Relaxed structures: Nb2TiSiC4

In Nb2TiSiC4, one Nb atom in 8 (site 2 of 2) was replaced by V, Ta or Bi. All runs used one cell of 32 atoms, in which the atoms and the lattice relaxed.

V substituting for Nb (site 2 of 2) in Nb2TiSiC4 (P3m1), 1 in 8, relaxed in r2SCAN (VASP):
{"group": "P3m1", "cell": {"a": 6.614, "c": 10.753}, "sites": [["C", "1a", 0, 0, 0.5301], ["C", "1a", 0, 0, 0.9888], ["C", "1b", "1/3", "2/3", 0.7604], ["C", "1c", "2/3", "1/3", 0.2426], ["C", "3d", 0.0004, 0.5002, 0.9832], ["C", "3d", 0.0092, 0.5046, 0.4992], ["C", "3d", 0.1682, 0.3364, 0.2408], ["C", "3d", 0.3231, 0.1616, 0.7644], ["Nb", "1c", "2/3", "1/3", 0.4366], ["Nb", "3d", 0.1583, 0.3166, 0.4337], ["Nb", "3d", 0.5026, 0.0051, 0.6945], ["Si", "1b", "1/3", "2/3", 0.9385], ["Si", "3d", 0.3304, 0.1652, 0.9404], ["Ti", "1a", 0, 0, 0.1864], ["Ti", "3d", 0.0011, 0.5006, 0.1841], ["V", "1a", 0, 0, 0.7034]]}

V substituting for Nb (site 2 of 2) in Nb2TiSiC4 (P3m1), 1 in 8, relaxed in PBEsol (VASP):
{"group": "P3m1", "cell": {"a": 6.605, "c": 10.589}, "sites": [["C", "1a", 0, 0, 0.5286], ["C", "1a", 0, 0, 0.9881], ["C", "1b", "1/3", "2/3", 0.7585], ["C", "1c", "2/3", "1/3", 0.2422], ["C", "3d", 0.0002, 0.5001, 0.9817], ["C", "3d", 0.01, 0.505, 0.4982], ["C", "3d", 0.1678, 0.3357, 0.2397], ["C", "3d", 0.3218, 0.1609, 0.7631], ["Nb", "1c", "2/3", "1/3", 0.4378], ["Nb", "3d", 0.1588, 0.3176, 0.4336], ["Nb", "3d", 0.5029, 0.0059, 0.696], ["Si", "1b", "1/3", "2/3", 0.94], ["Si", "3d", 0.3302, 0.1651, 0.9423], ["Ti", "1a", 0, 0, 0.1868], ["Ti", "3d", 0.0004, 0.5002, 0.1861], ["V", "1a", 0, 0, 0.7039]]}

Ta substituting for Nb (site 2 of 2) in Nb2TiSiC4 (P3m1), 1 in 8, relaxed in r2SCAN (VASP):
{"group": "P3m1", "cell": {"a": 6.663, "c": 10.761}, "sites": [["C", "1a", 0, 0, 0.5011], ["C", "1a", 0, 0, 0.9872], ["C", "1b", "1/3", "2/3", 0.7658], ["C", "1c", "2/3", "1/3", 0.2406], ["C", "3d", 0, 0.5, 0.9857], ["C", "3d", 0.1669, 0.3338, 0.2407], ["C", "3d", 0.3311, 0.1656, 0.7656], ["C", "3d", 0.5002, 0.0004, 0.503], ["Nb", "1c", "2/3", "1/3", 0.4336], ["Nb", "3d", 0.0004, 0.5002, 0.6967], ["Nb", "3d", 0.1673, 0.3346, 0.4335], ["Si", "1b", "1/3", "2/3", 0.9418], ["Si", "3d", 0.3327, 0.1664, 0.9418], ["Ta", "1a", 0, 0, 0.6937], ["Ti", "1a", 0, 0, 0.1865], ["Ti", "3d", 0.5001, 0.0002, 0.1855]]}

Ta substituting for Nb (site 2 of 2) in Nb2TiSiC4 (P3m1), 1 in 8, relaxed in PBEsol (VASP):
{"group": "P3m1", "cell": {"a": 6.659, "c": 10.576}, "sites": [["C", "1a", 0, 0, 0.4973], ["C", "1a", 0, 0, 0.9868], ["C", "1b", "1/3", "2/3", 0.7644], ["C", "1c", "2/3", "1/3", 0.239], ["C", "3d", 0.0001, 0.5, 0.9839], ["C", "3d", 0.1672, 0.3343, 0.2393], ["C", "3d", 0.3305, 0.1653, 0.7643], ["C", "3d", 0.5006, 0.0012, 0.5025], ["Nb", "1c", "2/3", "1/3", 0.4336], ["Nb", "3d", 0.0002, 0.5001, 0.6988], ["Nb", "3d", 0.168, 0.3359, 0.4338], ["Si", "1b", "1/3", "2/3", 0.9436], ["Si", "3d", 0.3321, 0.1661, 0.9439], ["Ta", "1a", 0, 0, 0.6933], ["Ti", "1a", 0, 0, 0.1896], ["Ti", "3d", 0.5002, 0.0003, 0.1871]]}

Bi substituting for Nb (site 2 of 2) in Nb2TiSiC4 (P3m1), 1 in 8, relaxed in r2SCAN (VASP):
{"group": "P3m1", "cell": {"a": 6.675, "c": 10.951}, "sites": [["Bi", "1a", 0, 0, 0.6671], ["C", "1a", 0, 0, 0.4156], ["C", "1a", 0, 0, 0.9963], ["C", "1b", "1/3", "2/3", 0.7694], ["C", "1c", "2/3", "1/3", 0.2474], ["C", "3d", 0.0016, 0.5008, 0.9883], ["C", "3d", 0.1746, 0.3492, 0.2376], ["C", "3d", 0.3423, 0.1712, 0.7764], ["C", "3d", 0.5024, 0.0048, 0.5121], ["Nb", "1c", "2/3", "1/3", 0.4379], ["Nb", "3d", 0.1751, 0.3503, 0.4236], ["Nb", "3d", 0.5024, 0.0047, 0.7055], ["Si", "1b", "1/3", "2/3", 0.9447], ["Si", "3d", 0.3275, 0.1638, 0.9487], ["Ti", "1a", 0, 0, 0.2088], ["Ti", "3d", 0.5019, 0.0039, 0.1814]]}

Bi substituting for Nb (site 2 of 2) in Nb2TiSiC4 (P3m1), 1 in 8, relaxed in PBEsol (VASP):
{"group": "P3m1", "cell": {"a": 6.645, "c": 10.834}, "sites": [["Bi", "1a", 0, 0, 0.6635], ["C", "1a", 0, 0, 0.4137], ["C", "1a", 0, 0, 0.997], ["C", "1b", "1/3", "2/3", 0.769], ["C", "1c", "2/3", "1/3", 0.2473], ["C", "3d", 0.001, 0.5005, 0.9871], ["C", "3d", 0.1746, 0.3491, 0.2363], ["C", "3d", 0.3391, 0.1695, 0.7756], ["C", "3d", 0.5025, 0.0051, 0.5127], ["Nb", "1c", "2/3", "1/3", 0.4377], ["Nb", "3d", 0.176, 0.352, 0.4239], ["Nb", "3d", 0.5025, 0.0049, 0.707], ["Si", "1b", "1/3", "2/3", 0.946], ["Si", "3d", 0.3266, 0.1633, 0.9503], ["Ti", "1a", 0, 0, 0.2098], ["Ti", "3d", 0.5022, 0.0044, 0.1818]]}
